Relaxed structures: IrCu

One point defect at a time was put into IrCu: Ir vacancy; B interstitial. The perfect cell has 32 atoms. Its lattice was held, and the atoms relaxed.

A neutral Ir vacancy in IrCu (R-3m), 32-atom cell, relaxed in PBEsol:
{"group": "R-3m", "cell": {"a": 10.647, "c": 12.65}, "sites": [["Cu", "3b", 0, 0, 0.5], ["Cu", "9d", 0, 0.5, 0.5], ["Cu", "18g", 0, 0.2486, 0.5], ["Cu", "18h", 0.0819, 0.1637, 0.1618], ["Ir", "9e", 0, 0.5, 0], ["Ir", "18f", 0, 0.2504, 0], ["Ir", "18h", 0.0833, 0.1667, 0.6691]]}

A neutral B interstitial in IrCu (R-3m), 32-atom cell, relaxed in PBEsol:
{"group": "R3m", "cell": {"a": 10.647, "c": 12.65}, "sites": [["B", "3a", 0, 0, 0.9634], ["Cu", "3a", 0, 0, 0.2468], ["Cu", "9b", 0.0053, 0.5026, 0.2483], ["Cu", "9b", 0.1031, 0.2063, 0.9169], ["Cu", "9b", 0.1597, 0.0799, 0.5892], ["Cu", "18c", 0.0057, 0.2475, 0.2501], ["Ir", "3a", 0, 0, 0.7822], ["Ir", "9b", 0.0825, 0.165, 0.4184], ["Ir", "9b", 0.1699, 0.3398, 0.0889], ["Ir", "9b", 0.1706, 0.0853, 0.0772], ["Ir", "18c", 0.0825, 0.415, 0.4151]]}
